Relaxed structures: BeZnSe2

Films of BeZnSe2 with (010) faces were cut to different thicknesses. Each has the bulk's composition, and bare surfaces. Indices refer to the conventional cell of the ordered crystal (Pmc21). On the hexagonal axes of the simpler crystal in which Be and Zn aren't told apart, (010) is of the type {10-10}. The in-plane lattice was held at the bulk's, and all atoms relaxed.

BeZnSe2 (Pmc21), relaxed in r2SCAN+D3(BJ):
{"group": "Pmc2_1", "cell": {"a": 3.779, "b": 6.603, "c": 6.257}, "sites": [["Be", "2b", 0.5, 0.3393, 0.5036], ["Se", "2a", 0, 0.1822, 0.6116], ["Se", "2b", 0.5, 0.3526, 0.1461], ["Zn", "2a", 0, 0.1709, 0.9999]]}

The (010) surface of BeZnSe2 (Pmc21), 6.6 Å film, relaxed in HSE06:
8
Lattice="6.2959 0 0 0 3.8055 0 0 0 17.3394" pbc="T T F"
Se 3.829 0 6.363
Zn 6.066 0 7.019
Be 3.317 1.903 7.466
Se 1.024 1.903 7.74
Se 4.172 1.903 9.6
Be 0.169 1.903 9.874
Zn 2.918 0 10.32
Se 0.681 0 10.976

The (010) surface of BeZnSe2 (Pmc21), 6.6 Å film, relaxed in PBEsol:
8
Lattice="6.2505 0 0 0 3.7778 0 0 0 17.3394" pbc="T T F"
Se 3.801 0 6.364
Zn 6.008 0 7.057
Be 3.303 1.889 7.478
Se 1.02 1.889 7.74
Se 4.145 1.889 9.599
Be 0.178 1.889 9.861
Zn 2.883 0 10.282
Se 0.676 0 10.976

The (010) surface of BeZnSe2 (Pmc21), 6.6 Å film, relaxed in r2SCAN:
8
Lattice="6.2899 0 0 0 3.8024 0 0 0 17.3394" pbc="T T F"
Se 3.836 0 6.363
Zn 6.058 0 7.027
Be 3.313 1.901 7.463
Se 1.014 1.901 7.726
Se 4.159 1.901 9.613
Be 0.168 1.901 9.877
Zn 2.913 0 10.312
Se 0.691 0 10.976

The (010) surface of BeZnSe2 (Pmc21), 6.6 Å film, relaxed in r2SCAN+D3(BJ):
8
Lattice="6.2569 0 0 0 3.7789 0 0 0 17.3394" pbc="T T F"
Se 3.812 0 6.35
Zn 6.025 0 7.028
Be 3.297 1.889 7.457
Se 1.013 1.889 7.739
Se 4.142 1.889 9.6
Be 0.168 1.889 9.882
Zn 2.897 0 10.311
Se 0.684 0 10.989

The (010) surface of BeZnSe2 (Pmc21), 13.2 Å film, relaxed in HSE06:
16
Lattice="6.2959 0 0 0 3.8055 0 0 0 23.9358" pbc="T T F"
Se 3.766 0 6.346
Zn 6.006 0 6.963
Be 3.272 1.903 7.464
Se 0.975 1.903 7.677
Se 4.122 1.903 9.572
Be 0.072 1.903 9.739
Se 0.749 0 10.771
Zn 3.213 0 10.793
Zn 0.065 0 13.143
Se 3.897 0 13.165
Be 3.22 1.903 14.197
Se 0.974 1.903 14.364
Se 4.123 1.903 16.259
Be 0.124 1.903 16.472
Zn 2.858 0 16.973
Se 0.618 0 17.59

The (010) surface of BeZnSe2 (Pmc21), 13.2 Å film, relaxed in PBEsol:
16
Lattice="6.2505 0 0 0 3.7778 0 0 0 23.9358" pbc="T T F"
Se 3.735 0 6.377
Zn 5.946 0 7.038
Be 3.254 1.889 7.504
Se 0.97 1.889 7.708
Se 4.09 1.889 9.601
Be 0.076 1.889 9.765
Se 0.754 0 10.789
Zn 3.191 0 10.806
Zn 0.066 0 13.13
Se 3.879 0 13.147
Be 3.201 1.889 14.171
Se 0.964 1.889 14.335
Se 4.095 1.889 16.228
Be 0.129 1.889 16.432
Zn 2.82 0 16.898
Se 0.61 0 17.558

The (010) surface of BeZnSe2 (Pmc21), 13.2 Å film, relaxed in r2SCAN:
16
Lattice="6.2899 0 0 0 3.8024 0 0 0 23.9358" pbc="T T F"
Se 3.773 0 6.356
Zn 5.998 0 6.983
Be 3.27 1.901 7.473
Se 0.966 1.901 7.675
Se 4.11 1.901 9.592
Be 0.07 1.901 9.751
Se 0.758 0 10.782
Zn 3.209 0 10.8
Zn 0.064 0 13.136
Se 3.903 0 13.154
Be 3.215 1.901 14.185
Se 0.965 1.901 14.344
Se 4.111 1.901 16.261
Be 0.125 1.901 16.463
Zn 2.853 0 16.953
Se 0.629 0 17.58

The (010) surface of BeZnSe2 (Pmc21), 13.2 Å film, relaxed in r2SCAN+D3(BJ):
16
Lattice="6.2569 0 0 0 3.7789 0 0 0 23.9358" pbc="T T F"
Se 3.749 0 6.362
Zn 5.965 0 7.001
Be 3.253 1.889 7.486
Se 0.966 1.889 7.699
Se 4.09 1.889 9.596
Be 0.07 1.889 9.764
Se 0.754 0 10.791
Zn 3.191 0 10.803
Zn 0.063 0 13.133
Se 3.882 0 13.144
Be 3.199 1.889 14.172
Se 0.962 1.889 14.339
Se 4.094 1.889 16.236
Be 0.125 1.889 16.45
Zn 2.837 0 16.935
Se 0.62 0 17.574

The (010) surface of BeZnSe2 (Pmc21), 19.8 Å film, relaxed in HSE06:
24
Lattice="6.2959 0 0 0 3.8055 0 0 0 30.5323" pbc="T T F"
Se 3.747 0 6.317
Zn 5.988 0 6.929
Be 3.254 1.903 7.436
Se 0.957 1.903 7.641
Se 4.104 1.903 9.544
Be 0.053 1.903 9.702
Se 0.734 0 10.731
Zn 3.2 0 10.772
Zn 0.034 0 13.092
Se 3.875 0 13.146
Be 3.208 1.903 14.192
Se 0.963 1.903 14.304
Se 4.111 1.903 16.229
Be 0.06 1.903 16.34
Se 0.727 0 17.386
Zn 3.182 0 17.44
Zn 0.052 0 19.76
Se 3.882 0 19.802
Be 3.201 1.903 20.83
Se 0.956 1.903 20.988
Se 4.105 1.903 22.892
Be 0.106 1.903 23.096
Zn 2.84 0 23.604
Se 0.599 0 24.215

The (010) surface of BeZnSe2 (Pmc21), 19.8 Å film, relaxed in PBEsol:
24
Lattice="6.2505 0 0 0 3.7778 0 0 0 30.5323" pbc="T T F"
Se 3.715 0 6.381
Zn 5.926 0 7.036
Be 3.235 1.889 7.508
Se 0.951 1.889 7.704
Se 4.07 1.889 9.606
Be 0.056 1.889 9.759
Se 0.738 0 10.781
Zn 3.176 0 10.817
Zn 0.034 0 13.111
Se 3.856 0 13.16
Be 3.188 1.889 14.196
Se 0.953 1.889 14.305
Se 4.079 1.889 16.228
Be 0.063 1.889 16.336
Se 0.731 0 17.372
Zn 3.159 0 17.421
Zn 0.051 0 19.715
Se 3.863 0 19.752
Be 3.181 1.889 20.773
Se 0.945 1.889 20.927
Se 4.076 1.889 22.829
Be 0.11 1.889 23.024
Zn 2.801 0 23.497
Se 0.59 0 24.151

The (010) surface of BeZnSe2 (Pmc21), 19.8 Å film, relaxed in r2SCAN:
24
Lattice="6.2899 0 0 0 3.8024 0 0 0 30.5323" pbc="T T F"
Se 3.754 0 6.337
Zn 5.98 0 6.96
Be 3.251 1.901 7.455
Se 0.947 1.901 7.649
Se 4.091 1.901 9.575
Be 0.051 1.901 9.724
Se 0.743 0 10.752
Zn 3.196 0 10.789
Zn 0.033 0 13.096
Se 3.881 0 13.145
Be 3.205 1.901 14.192
Se 0.954 1.901 14.294
Se 4.099 1.901 16.238
Be 0.06 1.901 16.34
Se 0.736 0 17.387
Zn 3.178 0 17.437
Zn 0.051 0 19.744
Se 3.888 0 19.78
Be 3.196 1.901 20.808
Se 0.946 1.901 20.958
Se 4.092 1.901 22.883
Be 0.106 1.901 23.078
Zn 2.835 0 23.573
Se 0.609 0 24.196

The (010) surface of BeZnSe2 (Pmc21), 19.8 Å film, relaxed in r2SCAN+D3(BJ):
24
Lattice="6.2569 0 0 0 3.7789 0 0 0 30.5323" pbc="T T F"
Se 3.729 0 6.362
Zn 5.947 0 6.995
Be 3.235 1.889 7.486
Se 0.947 1.889 7.691
Se 4.071 1.889 9.597
Be 0.052 1.889 9.754
Se 0.738 0 10.778
Zn 3.178 0 10.811
Zn 0.032 0 13.108
Se 3.86 0 13.154
Be 3.188 1.889 14.195
Se 0.951 1.889 14.302
Se 4.08 1.889 16.23
Be 0.06 1.889 16.337
Se 0.732 0 17.378
Zn 3.16 0 17.424
Zn 0.05 0 19.722
Se 3.867 0 19.754
Be 3.18 1.889 20.778
Se 0.943 1.889 20.935
Se 4.075 1.889 22.841
Be 0.106 1.889 23.046
Zn 2.819 0 23.538
Se 0.601 0 24.17
